Computed properties of MgSiBi2 (P4/mmm)

MgSiBi2 was modelled from CdSnBi2 (P4/mmm) by replacing Cd by Mg, then replacing Sn by Si.

Method
The geometry is from r2SCAN (VASP, 500 eV cutoff) under symmetry constraints. Single-point runs followed with the hybrid HSE06 (VASP). Values from PBEsol (Quantum ESPRESSO) and the machine-learned potential PET-OMat-S follow a separate relaxation.

Computing times, on virtual CPUs of a shared Intel Xeon server
Method | k-points | One run
r2SCAN (VASP) | 9×9×6 | not given
r2SCAN (GPAW) | 9×9×6 | 3.7 min on 2 CPUs
PBEsol (Quantum ESPRESSO) | 9×9×6 | not given
rSCAN (VASP) | 9×9×6 | not given
MS-B86bl (VASP) | 9×9×6 | not given
HSE06 (VASP) | 8×8×6 | not given
PET-OMat-S | n/a | under 1 s on 1 CPU
One run is the wall time to compute the 4-atom cell from scratch, at fixed geometry with those k-points, plus any analysis of its bands, orbitals and charges, which differs between methods. HSE06 (VASP) takes its exact exchange from every second k-point along each axis.

A machine-learned potential finds that this structure, once disturbed, distorts and gains at least 79 meV per atom. The Fermi velocity is from interpolated bands, which at times puts it 10 to 20% too low. HSE06 tends to make a metal's bands too wide and its moments too large, so a GGA is often nearer to measurement. The density of states is a broadened average over interpolated bands, and can be 20% or more from the value at the Fermi level itself.

Structure
The crystal is tetragonal (P4/mmm). Its primitive cell in extended XYZ format, in Å:
4
Lattice="3.9009 0 0 0 3.9009 0 0 0 6.6324" pbc="T T T"
Mg 0 0 0
Si 0 0 3.316
Bi 1.95 1.95 1.684
Bi 1.95 1.95 4.948

Properties
Property | r2SCAN | HSE06 | PBEsol | PET-OMat-S
Formation energy (eV/atom) | 0.373 | n/a | 0.209 | 0.286
Volume per atom (Å³) | 25.23 | n/a | 24.53 | 25.80
Bulk modulus (GPa) | n/a | n/a | n/a | 51
Density of states at E_F (states/eV per atom) | 0.49 | 0.43 | 0.54 | n/a
Mean Fermi velocity (10⁵ m/s) | 9.3 | 10.6 | 8.7 | n/a

It has no band gap in r2SCAN. It has none in HSE06 either.

Stability
At 0 K, PET-OMat-S finds it unstable, with imaginary vibration in a supercell of 32 atoms (down to 95i cm⁻¹). In r2SCAN it is unstable against its elements.